Monoclinic ReCrO4 from first principles

The starting structure is Materials Project mp-31628.

Method
VASP relaxed the atoms and the lattice in PBE+U, with PBE PAW potentials (O, Cr_pv, Re), a 520 eV cutoff, Gaussian smearing of 0.05 eV, U = 3.7 eV on Cr d and 5×5×5 k-points along the computed cell's own vectors. r2SCAN was run once at that geometry, with no U, from the same starting spins. Its potential for Cr has the 3p shell in the core. The spins are collinear and spin–orbit coupling is left out, so no moment has an orbital part. An atom's moment is the part within a sphere round it, so the atoms' moments needn't add up to the cell's. In a test, such moments on V to Ni lay typically 0.2 to 0.4 μB from measured ordered moments. In a test, a search of spin orders like the one below ended with antiparallel spins for three in four known antiferromagnets, and with parallel ones for seven in eight ferromagnets.

Computing times, on virtual CPUs of a shared Intel Xeon server
Method | k-points | Work | Runs | Total CPU time
PBE+U (VASP) | 5×5×5 | 1 cell of 12 atoms, relaxed | 9 | 2.9 h
r2SCAN (VASP) | 5×5×5 | 1 cell of 12 atoms, fixed geometry | 1 | 22 min
A total includes any relaxation, mostly from another method's geometry, and further runs for band edges, spin states, other properties or references, whose cells and meshes can differ.

In a metal, r2SCAN tends to overstate moments. The PBE+U formation energy is against the pure elements, each relaxed by the same method but with no U on Cr. It includes the fitted corrections of Wang et al. (2021) that the Materials Project uses: −0.687 eV for each O and −1.999 eV for each Cr. In a test on known compounds, such values lay typically 0.05 eV per atom from measured enthalpies, and over 0.18 in one case of ten. It doesn't show whether the crystal is stable against other compounds.

Structure
The crystal is monoclinic (C2/m). Its 12-atom cell in POSCAR format:
ReCrO4
1.0
4.7092 -2.8823 -0.0008
4.7092 2.8823 -0.0008
-0.1904 0 4.7526
O Cr Re
8 2 2
Direct
0.9088 0.9088 0.1834
0.0912 0.0912 0.8166
0.6162 0.6162 0.7866
0.3838 0.3838 0.2134
0.1163 0.5931 0.7025
0.4069 0.8837 0.2975
0.8837 0.4069 0.2975
0.5931 0.1163 0.7025
0.2363 0.2363 0.5075
0.7637 0.7637 0.4925
0.7214 0.2786 0
0.2786 0.7214 0

Spin moments in μB, in the same order of atoms:
PBE+U: −0.02 −0.02 0.00 0.00 −0.04 −0.04 −0.04 −0.04 2.89 2.89 −0.04 −0.04
r2SCAN: −0.02 −0.02 0.00 0.00 −0.02 −0.02 −0.02 −0.02 2.78 2.78 0.00 0.00

Results
Net spin moment of the 12-atom cell: PBE+U gives 5.64 μB, r2SCAN gives 5.63 μB
Formation energy: PBE+U gives −2.138 eV/atom
Volume: PBE+U gives 10.75 Å³ per atom

In PBE+U the state given has parallel spins, and no gap or one of under 0.1 eV. Its spins started with sizes of 4 μB on Cr and 1 μB on Re. The crystal was first relaxed from a start with parallel spins, and two other patterns of signs were then tried at that geometry. The first state is the one given. The nearest other had antiparallel spins that cancel, and lay within 1 meV per atom of Cr of it, above or below. So small a difference leaves the true order open. The relaxation kept the symmetry of the atoms and their starting spins. Any distortions of under 0.02 Å were then averaged out.

Experiment
The measured ordered moment of Cr is 1.91 μB at 2 K (Alonso et al., 2017; it includes the orbital moment), while PBE+U gives 2.89 μB. The measured ordered moment of Re is 0.3 μB at 2 K (Alonso et al., 2017; it includes the orbital moment).